Relaxed structures: InGeTe3

Biaxial strain was applied to InGeTe3 in the (0001) plane. Positive strain is tensile. Indices refer to the conventional cell of the ordered crystal (R-3). The atoms and the rest of the lattice relaxed, so that the only stress is the imposed one.

InGeTe3 (R-3), relaxed in rev-vdW-DF2 (Quantum ESPRESSO):
{"group": "R-3", "cell": {"a": 7.188, "c": 21.31}, "sites": [["Ge", "6c", 0, 0, 0.4429], ["In", "6c", 0, 0, 0.1663], ["Te", "18f", 0.0017, 0.35, 0.4094]]}

InGeTe3 (R-3), -1.5% biaxial strain in the (0001) plane, relaxed in HSE06+D3 (VASP):
{"group": "R-3", "cell": {"a": 7.012, "c": 22.122}, "sites": [["Ge", "6c", 0, 0, 0.4455], ["In", "6c", 0, 0, 0.1666], ["Te", "18f", 0.0007, 0.3508, 0.4133]]}

InGeTe3 (R-3), -1.5% biaxial strain in the (0001) plane, relaxed in rev-vdW-DF2 (Quantum ESPRESSO):
{"group": "R-3", "cell": {"a": 7.081, "c": 21.528}, "sites": [["Ge", "6c", 0, 0, 0.4434], ["In", "6c", 0, 0, 0.1661], ["Te", "18f", 0.0024, 0.6495, 0.4093]]}

InGeTe3 (R-3), -1.5% biaxial strain in the (0001) plane, relaxed in r2SCAN+D3(BJ) (VASP):
{"group": "R-3", "cell": {"a": 7.037, "c": 21.805}, "sites": [["Ge", "6c", 0, 0, 0.4447], ["In", "6c", 0, 0, 0.1664], ["Te", "18f", 0.0013, 0.6509, 0.4118]]}

InGeTe3 (R-3), -3% biaxial strain in the (0001) plane, relaxed in HSE06+D3 (VASP):
{"group": "R-3", "cell": {"a": 6.905, "c": 22.278}, "sites": [["Ge", "6c", 0, 0, 0.4459], ["In", "6c", 0, 0, 0.1666], ["Te", "18f", 0.0005, 0.3532, 0.4128]]}

InGeTe3 (R-3), -3% biaxial strain in the (0001) plane, relaxed in rev-vdW-DF2 (Quantum ESPRESSO):
{"group": "R-3", "cell": {"a": 6.973, "c": 21.787}, "sites": [["Ge", "6c", 0, 0, 0.4441], ["In", "6c", 0, 0, 0.1662], ["Te", "18f", 0.0021, 0.3553, 0.4093]]}

InGeTe3 (R-3), -3% biaxial strain in the (0001) plane, relaxed in r2SCAN+D3(BJ) (VASP):
{"group": "R-3", "cell": {"a": 6.93, "c": 22.002}, "sites": [["Ge", "6c", 0, 0, 0.4453], ["In", "6c", 0, 0, 0.1664], ["Te", "18f", 0.0013, 0.3528, 0.4115]]}

InGeTe3 (R-3), -4.5% biaxial strain in the (0001) plane, relaxed in HSE06+D3 (VASP):
{"group": "R-3", "cell": {"a": 6.798, "c": 22.397}, "sites": [["Ge", "6c", 0, 0, 0.4462], ["In", "6c", 0, 0, 0.1666], ["Te", "18f", 0.0006, 0.6448, 0.4122]]}

InGeTe3 (R-3), -4.5% biaxial strain in the (0001) plane, relaxed in rev-vdW-DF2 (Quantum ESPRESSO):
{"group": "R-3", "cell": {"a": 6.865, "c": 21.963}, "sites": [["Ge", "6c", 0, 0, 0.4445], ["In", "6c", 0, 0, 0.1665], ["Te", "18f", 0.0013, 0.3576, 0.4087]]}

InGeTe3 (R-3), -4.5% biaxial strain in the (0001) plane, relaxed in r2SCAN+D3(BJ) (VASP):
{"group": "R-3", "cell": {"a": 6.822, "c": 22.18}, "sites": [["Ge", "6c", 0, 0, 0.4457], ["In", "6c", 0, 0, 0.1664], ["Te", "18f", 0.0012, 0.646, 0.4111]]}

InGeTe3 (R-3), -4.5% biaxial strain in the (0001) plane, other dimensions held, relaxed in HSE06+D3 (VASP):
{"group": "R-3", "cell": {"a": 6.798, "c": 21.852}, "sites": [["Ge", "6c", 0, 0, 0.4449], ["In", "6c", 0, 0, 0.1665], ["Te", "18f", 0.0012, 0.645, 0.4103]]}

InGeTe3 (R-3), -4.5% biaxial strain in the (0001) plane, other dimensions held, relaxed in rev-vdW-DF2 (Quantum ESPRESSO):
{"group": "R-3", "cell": {"a": 6.865, "c": 21.31}, "sites": [["Ge", "6c", 0, 0, 0.4431], ["In", "6c", 0, 0, 0.1659], ["Te", "18f", 0.0031, 0.3585, 0.4065]]}

InGeTe3 (R-3), -4.5% biaxial strain in the (0001) plane, other dimensions held, relaxed in r2SCAN+D3(BJ) (VASP):
{"group": "R-3", "cell": {"a": 6.822, "c": 21.604}, "sites": [["Ge", "6c", 0, 0, 0.4444], ["In", "6c", 0, 0, 0.1661], ["Te", "18f", 0.0022, 0.6465, 0.4093]]}
